Relaxed structures: Sc2BiSbO8

Films of Sc2BiSbO8 with (010) faces were cut to different thicknesses. Each has the bulk's composition, and bare surfaces. Indices refer to the conventional cell of the ordered crystal (Cmmm). The in-plane lattice was held at the bulk's, and all atoms relaxed.

Sc2BiSbO8 (Cmmm), relaxed in HSE06:
{"group": "Cmmm", "cell": {"a": 6.64, "b": 6.918, "c": 6.4}, "sites": [["Bi", "2a", 0, 0, 0], ["O", "4g", 0.1949, 0.5, 0], ["O", "4h", 0.2055, 0.5, 0.5], ["O", "8n", 0, 0.1898, 0.2618], ["Sb", "2d", 0, 0, 0.5], ["Sc", "4l", 0, 0.5, 0.2561]]}

Sc2BiSbO8 (Cmmm), relaxed in r2SCAN+D3(BJ)-ATM:
{"group": "Cmmm", "cell": {"a": 6.648, "b": 6.904, "c": 6.421}, "sites": [["Bi", "2a", 0, 0, 0], ["O", "4g", 0.1934, 0.5, 0], ["O", "4h", 0.2052, 0.5, 0.5], ["O", "8n", 0, 0.1912, 0.2629], ["Sb", "2d", 0, 0, 0.5], ["Sc", "4l", 0, 0.5, 0.2565]]}

The (010) surface of Sc2BiSbO8 (Cmmm), 3.5 Å film, relaxed in HSE06:
12
Lattice="6.4003 0 0 0 6.6402 0 0 0 15.6622" pbc="T T F"
O 1.674 3.32 6.535
O 4.727 3.32 6.535
Sc 1.617 0 7.831
Sc 4.783 0 7.831
O 0 1.213 7.831
O 3.2 1.269 7.831
Bi 0 3.32 7.831
Sb 3.2 3.32 7.831
O 0 5.427 7.831
O 3.2 5.371 7.831
O 1.674 3.32 9.127
O 4.727 3.32 9.127

The (010) surface of Sc2BiSbO8 (Cmmm), 3.5 Å film, relaxed in PBEsol:
12
Lattice="6.4288 0 0 0 6.6559 0 0 0 15.6622" pbc="T T F"
O 1.688 3.328 6.508
O 4.741 3.328 6.508
Sc 1.627 0 7.831
Sc 4.801 0 7.831
O 0 1.202 7.831
O 3.214 1.26 7.831
Bi 0 3.328 7.831
Sb 3.214 3.328 7.831
O 3.214 5.396 7.831
O 0 5.454 7.831
O 1.688 3.328 9.154
O 4.741 3.328 9.154

The (010) surface of Sc2BiSbO8 (Cmmm), 3.5 Å film, relaxed in r2SCAN:
12
Lattice="6.4295 0 0 0 6.661 0 0 0 15.6622" pbc="T T F"
O 1.689 3.331 6.521
O 4.74 3.331 6.521
Sc 1.627 0 7.831
Sc 4.802 0 7.831
O 0 1.212 7.831
O 3.215 1.273 7.831
Bi 0 3.331 7.831
Sb 3.215 3.331 7.831
O 0 5.449 7.831
O 3.215 5.388 7.831
O 1.689 3.331 9.141
O 4.74 3.331 9.141

The (010) surface of Sc2BiSbO8 (Cmmm), 3.5 Å film, relaxed in r2SCAN+D3(BJ)-ATM:
12
Lattice="6.421 0 0 0 6.6482 0 0 0 15.6622" pbc="T T F"
O 1.687 3.324 6.521
O 4.734 3.324 6.521
Sc 1.625 0 7.831
Sc 4.796 0 7.831
O 0 1.21 7.831
O 3.21 1.271 7.831
Bi 0 3.324 7.831
Sb 3.21 3.324 7.831
O 0 5.438 7.831
O 3.21 5.378 7.831
O 1.687 3.324 9.142
O 4.734 3.324 9.142

The (010) surface of Sc2BiSbO8 (Cmmm), 6.9 Å film, relaxed in HSE06:
24
Lattice="6.4003 0 0 0 6.6402 0 0 0 19.1239" pbc="T T F"
O 1.69 3.32 6.392
O 4.71 3.32 6.392
Bi 0 3.32 7.557
Sb 3.2 3.32 7.653
O 0 1.267 7.763
O 3.2 1.326 7.756
O 3.2 5.315 7.756
O 0 5.373 7.763
Sc 1.631 0 8.088
Sc 4.769 0 8.088
O 1.677 3.32 9.028
O 4.723 3.32 9.028
O 1.677 0 10.096
O 4.723 0 10.096
Sc 1.631 3.32 11.036
Sc 4.769 3.32 11.036
O 3.2 1.994 11.368
O 0 2.053 11.361
O 0 4.587 11.361
O 3.2 4.646 11.368
Sb 3.2 0 11.471
Bi 0 0 11.567
O 1.69 0 12.732
O 4.71 0 12.732

The (010) surface of Sc2BiSbO8 (Cmmm), 6.9 Å film, relaxed in PBEsol:
24
Lattice="6.4288 0 0 0 6.6559 0 0 0 19.1239" pbc="T T F"
O 1.703 3.328 6.362
O 4.726 3.328 6.362
Bi 0 3.328 7.56
Sb 3.214 3.328 7.647
O 0 1.248 7.758
O 3.214 1.316 7.755
O 3.214 5.34 7.755
O 0 5.408 7.758
Sc 1.641 0 8.085
Sc 4.787 0 8.085
O 1.688 3.328 9.042
O 4.741 3.328 9.042
O 1.688 0 10.082
O 4.741 0 10.082
Sc 1.641 3.328 11.039
Sc 4.787 3.328 11.039
O 3.214 2.012 11.369
O 0 2.08 11.366
O 0 4.576 11.366
O 3.214 4.644 11.369
Sb 3.214 0 11.477
Bi 0 0 11.564
O 1.703 0 12.762
O 4.726 0 12.762

The (010) surface of Sc2BiSbO8 (Cmmm), 6.9 Å film, relaxed in r2SCAN:
24
Lattice="6.4295 0 0 0 6.661 0 0 0 19.1239" pbc="T T F"
O 1.705 3.331 6.378
O 4.725 3.331 6.378
Bi 0 3.331 7.557
Sb 3.215 3.331 7.651
O 0 1.262 7.763
O 3.215 1.329 7.755
O 3.215 5.332 7.755
O 0 5.399 7.763
Sc 1.642 0 8.082
Sc 4.788 0 8.082
O 1.692 3.331 9.037
O 4.737 3.331 9.037
O 1.692 0 10.087
O 4.737 0 10.087
Sc 1.642 3.331 11.042
Sc 4.788 3.331 11.042
O 3.215 2.002 11.369
O 0 2.068 11.361
O 0 4.593 11.361
O 3.215 4.659 11.369
Sb 3.215 0 11.472
Bi 0 0 11.567
O 1.705 0 12.746
O 4.725 0 12.746

The (010) surface of Sc2BiSbO8 (Cmmm), 6.9 Å film, relaxed in r2SCAN+D3(BJ)-ATM:
24
Lattice="6.421 0 0 0 6.6482 0 0 0 19.1239" pbc="T T F"
O 1.702 3.324 6.379
O 4.719 3.324 6.379
Bi 0 3.324 7.56
Sb 3.21 3.324 7.653
O 0 1.26 7.767
O 3.21 1.326 7.758
O 3.21 5.322 7.758
O 0 5.389 7.767
Sc 1.639 0 8.085
Sc 4.782 0 8.085
O 1.689 3.324 9.037
O 4.732 3.324 9.037
O 1.689 0 10.087
O 4.732 0 10.087
Sc 1.639 3.324 11.039
Sc 4.782 3.324 11.039
O 3.21 1.998 11.366
O 0 2.065 11.357
O 0 4.584 11.357
O 3.21 4.65 11.366
Sb 3.21 0 11.471
Bi 0 0 11.564
O 1.702 0 12.745
O 4.719 0 12.745

The (010) surface of Sc2BiSbO8 (Cmmm), 10.4 Å film, relaxed in HSE06:
36
Lattice="6.4003 0 0 0 6.6402 0 0 0 22.5857" pbc="T T F"
O 1.68 3.32 6.508
O 4.721 3.32 6.508
Bi 0 3.32 7.705
O 0 1.252 7.763
O 3.2 1.316 7.752
Sb 3.2 3.32 7.765
O 3.2 5.324 7.752
O 0 5.388 7.763
Sc 1.631 0 7.949
Sc 4.77 0 7.949
O 1.678 3.32 9.14
O 4.722 3.32 9.14
O 1.678 0 9.988
O 4.723 0 9.988
Bi 0 0 11.293
Sb 3.2 0 11.293
O 3.2 1.937 11.293
O 0 2.005 11.293
Sc 1.641 3.32 11.293
Sc 4.759 3.32 11.293
O 0 4.635 11.293
O 3.2 4.703 11.293
O 1.678 0 12.597
O 4.723 0 12.597
O 1.678 3.32 13.445
O 4.722 3.32 13.445
Sc 1.631 0 14.637
Sc 4.77 0 14.637
O 0 1.252 14.822
O 3.2 1.316 14.834
Sb 3.2 3.32 14.82
O 3.2 5.324 14.834
O 0 5.388 14.822
Bi 0 3.32 14.881
O 1.68 3.32 16.078
O 4.721 3.32 16.078

The (010) surface of Sc2BiSbO8 (Cmmm), 10.4 Å film, relaxed in r2SCAN+D3(BJ)-ATM:
36
Lattice="6.421 0 0 0 6.6482 0 0 0 22.5857" pbc="T T F"
O 1.691 3.324 6.501
O 4.73 3.324 6.501
Bi 0 3.324 7.715
O 0 1.246 7.774
O 3.21 1.317 7.76
Sb 3.21 3.324 7.771
O 3.21 5.331 7.76
O 0 5.402 7.774
Sc 1.639 0 7.949
Sc 4.782 0 7.949
O 1.692 3.324 9.155
O 4.729 3.324 9.155
O 1.689 0 9.981
O 4.732 0 9.981
Bi 0 0 11.293
Sb 3.21 0 11.293
O 3.21 1.941 11.293
O 0 2.018 11.293
Sc 1.65 3.324 11.293
Sc 4.771 3.324 11.293
O 0 4.63 11.293
O 3.21 4.707 11.293
O 1.689 0 12.605
O 4.732 0 12.605
O 1.692 3.324 13.431
O 4.729 3.324 13.431
Sc 1.639 0 14.637
Sc 4.782 0 14.637
O 0 1.246 14.812
O 3.21 1.317 14.826
Sb 3.21 3.324 14.815
O 3.21 5.331 14.826
O 0 5.402 14.812
Bi 0 3.324 14.871
O 1.691 3.324 16.085
O 4.73 3.324 16.085
